Relaxed structures: Rh2Pt7

Films of Rh2Pt7 with (10-10) faces were cut to different thicknesses. Each has the bulk's composition, and bare surfaces. Indices refer to the conventional cell of the ordered crystal (P-31m). On the cubic axes of the simpler crystal in which Rh and Pt aren't told apart, (10-10) is of the type {110}. The in-plane lattice was held at the bulk's, and all atoms relaxed.

The (10-10) surface of Rh2Pt7 (P-31m), 4.1 Å film, relaxed in r2SCAN:
9
Lattice="4.7883 0 0 0 6.7758 0 0 0 15.7609" pbc="T T F"
Pt 1.606 2.265 6.565
Pt 3.182 4.511 6.565
Rh 0 0 6.671
Pt 2.394 0 7.88
Pt 4.003 2.256 7.88
Pt 0.785 4.52 7.88
Rh 0 0 9.09
Pt 1.606 2.265 9.196
Pt 3.182 4.511 9.196

The (10-10) surface of Rh2Pt7 (P-31m), 4.1 Å film, relaxed in PBEsol:
9
Lattice="4.7627 0 0 0 6.7344 0 0 0 15.7609" pbc="T T F"
Pt 1.593 2.247 6.568
Pt 3.17 4.487 6.568
Rh 0 0 6.667
Pt 2.381 0 7.88
Pt 3.978 2.242 7.88
Pt 0.784 4.492 7.88
Rh 0 0 9.094
Pt 1.593 2.247 9.193
Pt 3.17 4.487 9.193

The (10-10) surface of Rh2Pt7 (P-31m), 8.2 Å film, relaxed in r2SCAN:
18
Lattice="4.7883 0 0 0 6.7758 0 0 0 19.8856" pbc="T T F"
Pt 1.59 2.252 6.582
Pt 3.199 4.523 6.582
Rh 0 0 6.671
Pt 2.394 0 7.826
Pt 3.989 2.248 7.784
Pt 0.799 4.528 7.784
Rh 0 0 9.236
Pt 1.592 2.23 9.288
Pt 3.197 4.546 9.288
Rh 2.394 0 10.65
Pt 3.986 2.23 10.597
Pt 0.803 4.546 10.597
Pt 0 0 12.06
Pt 1.595 2.248 12.102
Pt 3.193 4.528 12.102
Rh 2.394 0 13.215
Pt 3.984 2.252 13.304
Pt 0.805 4.523 13.304

The (10-10) surface of Rh2Pt7 (P-31m), 8.2 Å film, relaxed in PBEsol:
18
Lattice="4.7627 0 0 0 6.7344 0 0 0 19.8856" pbc="T T F"
Pt 1.581 2.235 6.595
Pt 3.182 4.499 6.595
Rh 0 0 6.681
Pt 2.381 0 7.842
Pt 3.968 2.234 7.799
Pt 0.795 4.5 7.799
Rh 0 0 9.254
Pt 1.582 2.22 9.292
Pt 3.181 4.514 9.292
Rh 2.381 0 10.632
Pt 3.963 2.22 10.594
Pt 0.8 4.514 10.594
Pt 0 0 12.043
Pt 1.586 2.234 12.086
Pt 3.176 4.5 12.086
Rh 2.381 0 13.205
Pt 3.962 2.235 13.29
Pt 0.8 4.499 13.29

The (10-10) surface of Rh2Pt7 (P-31m), 12.4 Å film, relaxed in r2SCAN:
27
Lattice="4.7883 0 0 0 6.7758 0 0 0 24.0102" pbc="T T F"
Pt 1.595 2.246 6.595
Pt 3.193 4.53 6.595
Rh 0 0 6.661
Pt 2.394 0 7.819
Pt 3.993 2.248 7.764
Pt 0.795 4.527 7.764
Rh 0 0 9.23
Pt 1.594 2.232 9.283
Pt 3.194 4.543 9.283
Rh 2.394 0 10.65
Pt 3.988 2.229 10.607
Pt 0.8 4.547 10.607
Pt 0 0 12.005
Pt 1.597 2.244 12.005
Pt 3.191 4.531 12.005
Rh 2.394 0 13.36
Pt 3.988 2.229 13.403
Pt 0.8 4.547 13.403
Pt 1.594 2.232 14.727
Pt 3.194 4.543 14.727
Rh 0 0 14.781
Pt 2.394 0 16.191
Pt 3.993 2.248 16.246
Pt 0.795 4.527 16.246
Rh 0 0 17.35
Pt 1.595 2.246 17.416
Pt 3.193 4.53 17.416

The (10-10) surface of Rh2Pt7 (P-31m), 12.4 Å film, relaxed in PBEsol:
27
Lattice="4.7627 0 0 0 6.7344 0 0 0 24.0102" pbc="T T F"
Pt 1.587 2.231 6.613
Pt 3.176 4.503 6.613
Rh 0 0 6.68
Pt 2.381 0 7.846
Pt 3.973 2.233 7.796
Pt 0.79 4.501 7.796
Rh 0 0 9.262
Pt 1.585 2.22 9.292
Pt 3.178 4.514 9.292
Pt 3.965 2.219 10.615
Pt 0.798 4.515 10.615
Rh 2.381 0 10.652
Pt 0 0 12.005
Pt 1.587 2.231 12.005
Pt 3.176 4.503 12.005
Rh 2.381 0 13.358
Pt 3.965 2.219 13.395
Pt 0.798 4.515 13.395
Rh 0 0 14.748
Pt 1.585 2.22 14.718
Pt 3.178 4.514 14.718
Pt 2.381 0 16.164
Pt 3.973 2.233 16.214
Pt 0.79 4.501 16.214
Rh 0 0 17.331
Pt 1.587 2.231 17.397
Pt 3.176 4.503 17.397

The (10-10) surface of Rh2Pt7 (P-31m), 16.5 Å film, relaxed in r2SCAN:
36
Lattice="4.7883 0 0 0 6.7758 0 0 0 28.1348" pbc="T T F"
Pt 1.596 2.244 6.579
Pt 3.192 4.532 6.579
Rh 0 0 6.652
Pt 2.394 0 7.809
Pt 3.994 2.249 7.755
Pt 0.795 4.527 7.755
Rh 0 0 9.226
Pt 1.592 2.234 9.265
Pt 3.196 4.542 9.265
Rh 2.394 0 10.631
Pt 3.987 2.232 10.605
Pt 0.801 4.544 10.605
Pt 0 0 11.989
Pt 1.599 2.241 11.99
Pt 3.189 4.534 11.99
Rh 2.394 0 13.36
Pt 3.988 2.23 13.394
Pt 0.8 4.546 13.394
Pt 1.594 2.23 14.741
Pt 3.194 4.546 14.741
Rh 0 0 14.774
Pt 2.394 0 16.146
Pt 3.993 2.241 16.145
Pt 0.795 4.534 16.145
Rh 0 0 17.504
Pt 1.593 2.232 17.53
Pt 3.195 4.544 17.53
Rh 2.394 0 18.909
Pt 3.987 2.234 18.87
Pt 0.802 4.542 18.87
Pt 0 0 20.326
Pt 1.6 2.249 20.38
Pt 3.189 4.527 20.38
Rh 2.394 0 21.483
Pt 3.991 2.244 21.556
Pt 0.798 4.532 21.556

The (10-10) surface of Rh2Pt7 (P-31m), 16.5 Å film, relaxed in PBEsol:
36
Lattice="4.7627 0 0 0 6.7344 0 0 0 28.1348" pbc="T T F"
Pt 1.588 2.232 6.61
Pt 3.174 4.503 6.61
Rh 0 0 6.683
Pt 2.381 0 7.847
Pt 3.974 2.233 7.799
Pt 0.789 4.501 7.799
Rh 0 0 9.265
Pt 1.584 2.221 9.288
Pt 3.178 4.513 9.288
Rh 2.381 0 10.648
Pt 3.965 2.22 10.623
Pt 0.798 4.514 10.623
Pt 0 0 12.003
Pt 1.59 2.227 12.004
Pt 3.172 4.507 12.004
Rh 2.381 0 13.371
Pt 3.966 2.219 13.395
Pt 0.797 4.515 13.395
Pt 1.585 2.219 14.74
Pt 3.178 4.515 14.74
Rh 0 0 14.763
Pt 2.381 0 16.132
Pt 3.972 2.227 16.131
Pt 0.791 4.507 16.131
Rh 0 0 17.487
Pt 1.584 2.22 17.512
Pt 3.179 4.514 17.512
Pt 3.966 2.221 18.847
Pt 0.797 4.513 18.847
Rh 2.381 0 18.87
Pt 0 0 20.288
Pt 1.593 2.233 20.336
Pt 3.17 4.501 20.336
Rh 2.381 0 21.452
Pt 3.97 2.232 21.525
Pt 0.793 4.503 21.525
